Relaxed structures: RuS2

In RuS2, one S atom in 32 was replaced by Cl, Se or I. All runs used one cell of 48 atoms, in which the atoms and the lattice relaxed.

RuS2 (Pa-3), relaxed in r2SCAN+rVV10:
{"group": "Pa-3", "cell": {"a": 5.617}, "sites": [["Ru", "4b", 0, 0, 0.5], ["S", "8c", 0.1123, 0.1123, 0.1123]]}

Cl substituting for S in RuS2 (Pa-3), 1 in 32, relaxed in r2SCAN:
{"group": "R3", "cell": {"a": 15.931, "c": 9.796}, "sites": [["Cl", "3a", 0, 0, 0.6203], ["Ru", "3a", 0, 0, 0.2509], ["Ru", "9b", 0.0004, 0.2506, 0.25], ["Ru", "9b", 0.0005, 0.7499, 0.2494], ["Ru", "9b", 0.0826, 0.917, 0.9183], ["Ru", "9b", 0.1667, 0.8333, 0.5836], ["Ru", "9b", 0.1708, 0.0849, 0.5801], ["S", "3a", 0, 0, 0.8871], ["S", "9b", 0.0079, 0.8781, 0.3776], ["S", "9b", 0.0085, 0.3795, 0.3796], ["S", "9b", 0.0371, 0.825, 0.7122], ["S", "9b", 0.0459, 0.2053, 0.4535], ["S", "9b", 0.0461, 0.7043, 0.4542], ["S", "9b", 0.1297, 0.008, 0.1229], ["S", "9b", 0.1588, 0.4541, 0.4537], ["S", "9b", 0.1667, 0.8332, 0.9694], ["S", "9b", 0.1668, 0.8331, 0.1963], ["S", "9b", 0.1747, 0.7125, 0.7132]]}

Cl substituting for S in RuS2 (Pa-3), 1 in 32, relaxed in PBEsol:
{"group": "R3", "cell": {"a": 15.785, "c": 9.696}, "sites": [["Cl", "3a", 0, 0, 0.623], ["Ru", "3a", 0, 0, 0.2508], ["Ru", "9b", 0.0004, 0.2506, 0.2499], ["Ru", "9b", 0.0005, 0.7499, 0.2495], ["Ru", "9b", 0.0827, 0.917, 0.9175], ["Ru", "9b", 0.1667, 0.8332, 0.5835], ["Ru", "9b", 0.1699, 0.0845, 0.5809], ["S", "3a", 0, 0, 0.8861], ["S", "9b", 0.0067, 0.8777, 0.3773], ["S", "9b", 0.0071, 0.3788, 0.3788], ["S", "9b", 0.038, 0.8262, 0.7115], ["S", "9b", 0.0453, 0.2058, 0.4542], ["S", "9b", 0.0454, 0.7049, 0.4548], ["S", "9b", 0.1289, 0.0069, 0.1232], ["S", "9b", 0.1599, 0.4546, 0.4544], ["S", "9b", 0.1668, 0.8332, 0.9675], ["S", "9b", 0.1669, 0.3337, 0.1981], ["S", "9b", 0.1734, 0.7118, 0.7123]]}

Cl substituting for S in RuS2 (Pa-3), 1 in 32, relaxed in r2SCAN+rVV10:
{"group": "R3", "cell": {"a": 15.889, "c": 9.768}, "sites": [["Cl", "3a", 0, 0, 0.6208], ["Ru", "3a", 0, 0, 0.2509], ["Ru", "9b", 0.0004, 0.2506, 0.2499], ["Ru", "9b", 0.0005, 0.7499, 0.2495], ["Ru", "9b", 0.0827, 0.917, 0.918], ["Ru", "9b", 0.1667, 0.8333, 0.5835], ["Ru", "9b", 0.1706, 0.0848, 0.5803], ["S", "3a", 0, 0, 0.8867], ["S", "9b", 0.0078, 0.8781, 0.3776], ["S", "9b", 0.0083, 0.3795, 0.3795], ["S", "9b", 0.0373, 0.8252, 0.7121], ["S", "9b", 0.0459, 0.2054, 0.4536], ["S", "9b", 0.046, 0.7043, 0.4542], ["S", "9b", 0.1296, 0.0079, 0.1229], ["S", "9b", 0.159, 0.4542, 0.4538], ["S", "9b", 0.1667, 0.8332, 0.9693], ["S", "9b", 0.1668, 0.8332, 0.1965], ["S", "9b", 0.1746, 0.7124, 0.713]]}

Se substituting for S in RuS2 (Pa-3), 1 in 32, relaxed in r2SCAN:
{"group": "R3", "cell": {"a": 15.973, "c": 9.759}, "sites": [["Ru", "3a", 0, 0, 0.0004], ["Ru", "9b", 0.0001, 0.5, 0.0001], ["Ru", "9b", 0.0833, 0.9164, 0.6676], ["Ru", "9b", 0.0836, 0.4168, 0.6665], ["Ru", "9b", 0.0837, 0.6668, 0.6664], ["Ru", "9b", 0.1703, 0.0851, 0.332], ["S", "3a", 0, 0, 0.619], ["S", "9b", 0.0004, 0.5002, 0.3875], ["S", "9b", 0.0018, 0.5009, 0.6114], ["S", "9b", 0.0083, 0.8786, 0.1289], ["S", "9b", 0.0085, 0.3793, 0.1293], ["S", "9b", 0.0367, 0.8237, 0.4627], ["S", "9b", 0.0457, 0.2044, 0.204], ["S", "9b", 0.0457, 0.704, 0.2041], ["S", "9b", 0.1295, 0.0086, 0.8711], ["S", "9b", 0.1576, 0.4534, 0.2039], ["S", "9b", 0.1753, 0.7127, 0.4627], ["Se", "3a", 0, 0, 0.3857]]}

Se substituting for S in RuS2 (Pa-3), 1 in 32, relaxed in PBEsol:
{"group": "R3", "cell": {"a": 15.832, "c": 9.666}, "sites": [["Ru", "3a", 0, 0, 0.0005], ["Ru", "9b", 0.0001, 0.5, 0.0002], ["Ru", "9b", 0.0834, 0.9165, 0.6673], ["Ru", "9b", 0.0837, 0.6668, 0.6664], ["Ru", "9b", 0.0837, 0.4168, 0.6665], ["Ru", "9b", 0.1707, 0.0853, 0.332], ["S", "3a", 0, 0, 0.6207], ["S", "9b", 0.0004, 0.5002, 0.3857], ["S", "9b", 0.0021, 0.501, 0.6131], ["S", "9b", 0.0071, 0.8781, 0.1285], ["S", "9b", 0.0073, 0.3786, 0.1287], ["S", "9b", 0.0372, 0.8247, 0.4622], ["S", "9b", 0.0451, 0.2049, 0.2047], ["S", "9b", 0.0451, 0.7046, 0.2048], ["S", "9b", 0.1288, 0.0075, 0.8717], ["S", "9b", 0.1586, 0.4539, 0.2045], ["S", "9b", 0.1742, 0.7121, 0.462], ["Se", "3a", 0, 0, 0.3843]]}

Se substituting for S in RuS2 (Pa-3), 1 in 32, relaxed in r2SCAN+rVV10:
{"group": "R3", "cell": {"a": 15.932, "c": 9.733}, "sites": [["Ru", "3a", 0, 0, 0.0004], ["Ru", "9b", 0.0001, 0.5, 0.0002], ["Ru", "9b", 0.0833, 0.9165, 0.6675], ["Ru", "9b", 0.0836, 0.4168, 0.6665], ["Ru", "9b", 0.0836, 0.6668, 0.6664], ["Ru", "9b", 0.1703, 0.0851, 0.332], ["S", "3a", 0, 0, 0.6191], ["S", "9b", 0.0004, 0.5002, 0.3872], ["S", "9b", 0.0019, 0.5009, 0.6117], ["S", "9b", 0.0081, 0.8785, 0.1288], ["S", "9b", 0.0083, 0.3792, 0.1292], ["S", "9b", 0.0368, 0.8239, 0.4626], ["S", "9b", 0.0456, 0.2045, 0.2041], ["S", "9b", 0.0457, 0.7041, 0.2042], ["S", "9b", 0.1294, 0.0085, 0.8712], ["S", "9b", 0.1577, 0.4535, 0.204], ["S", "9b", 0.1751, 0.7126, 0.4626], ["Se", "3a", 0, 0, 0.3855]]}

I substituting for S in RuS2 (Pa-3), 1 in 32, relaxed in r2SCAN:
{"group": "R3", "cell": {"a": 16.035, "c": 9.789}, "sites": [["I", "3a", 0, 0, 0.6297], ["Ru", "3a", 0, 0, 0.2505], ["Ru", "9b", 0, 0.7503, 0.2492], ["Ru", "9b", 0.0002, 0.5, 0.2503], ["Ru", "9b", 0.0831, 0.9163, 0.9191], ["Ru", "9b", 0.0837, 0.4166, 0.9163], ["Ru", "9b", 0.1756, 0.0873, 0.5798], ["S", "3a", 0, 0, 0.8873], ["S", "9b", 0.0008, 0.5004, 0.6352], ["S", "9b", 0.0042, 0.502, 0.8617], ["S", "9b", 0.0066, 0.8768, 0.3761], ["S", "9b", 0.0076, 0.379, 0.3788], ["S", "9b", 0.0366, 0.8231, 0.7128], ["S", "9b", 0.0451, 0.2062, 0.4539], ["S", "9b", 0.0452, 0.7048, 0.4547], ["S", "9b", 0.1294, 0.0077, 0.1227], ["S", "9b", 0.1576, 0.4525, 0.4545], ["S", "9b", 0.1742, 0.7122, 0.7124]]}

I substituting for S in RuS2 (Pa-3), 1 in 32, relaxed in PBEsol:
{"group": "R3", "cell": {"a": 15.893, "c": 9.687}, "sites": [["I", "3a", 0, 0, 0.3799], ["Ru", "3a", 0, 0, 0.0007], ["Ru", "9b", 0.0002, 0.5, 0.0004], ["Ru", "9b", 0.0832, 0.9163, 0.6683], ["Ru", "9b", 0.0837, 0.6667, 0.6659], ["Ru", "9b", 0.0838, 0.4167, 0.6662], ["Ru", "9b", 0.1758, 0.0875, 0.3302], ["S", "3a", 0, 0, 0.6382], ["S", "9b", 0.0007, 0.5004, 0.3833], ["S", "9b", 0.0046, 0.5022, 0.6132], ["S", "9b", 0.0056, 0.8764, 0.126], ["S", "9b", 0.0063, 0.3783, 0.1281], ["S", "9b", 0.0372, 0.8241, 0.4623], ["S", "9b", 0.0445, 0.2067, 0.2047], ["S", "9b", 0.0445, 0.7054, 0.2055], ["S", "9b", 0.1288, 0.0067, 0.8731], ["S", "9b", 0.1586, 0.4529, 0.2051], ["S", "9b", 0.1731, 0.7116, 0.4616]]}

I substituting for S in RuS2 (Pa-3), 1 in 32, relaxed in r2SCAN+rVV10:
{"group": "R3", "cell": {"a": 15.993, "c": 9.761}, "sites": [["I", "3a", 0, 0, 0.3798], ["Ru", "3a", 0, 0, 0.0006], ["Ru", "9b", 0.0002, 0.5, 0.0003], ["Ru", "9b", 0.0831, 0.9163, 0.6689], ["Ru", "9b", 0.0836, 0.6667, 0.6658], ["Ru", "9b", 0.0837, 0.4166, 0.6663], ["Ru", "9b", 0.1755, 0.0873, 0.3299], ["S", "3a", 0, 0, 0.6373], ["S", "9b", 0.0007, 0.5004, 0.3849], ["S", "9b", 0.0042, 0.5021, 0.6119], ["S", "9b", 0.0065, 0.8767, 0.1261], ["S", "9b", 0.0074, 0.3789, 0.1287], ["S", "9b", 0.0367, 0.8232, 0.4627], ["S", "9b", 0.045, 0.2063, 0.204], ["S", "9b", 0.0451, 0.7049, 0.2048], ["S", "9b", 0.1293, 0.0075, 0.8727], ["S", "9b", 0.1577, 0.4526, 0.2046], ["S", "9b", 0.1741, 0.7121, 0.4622]]}
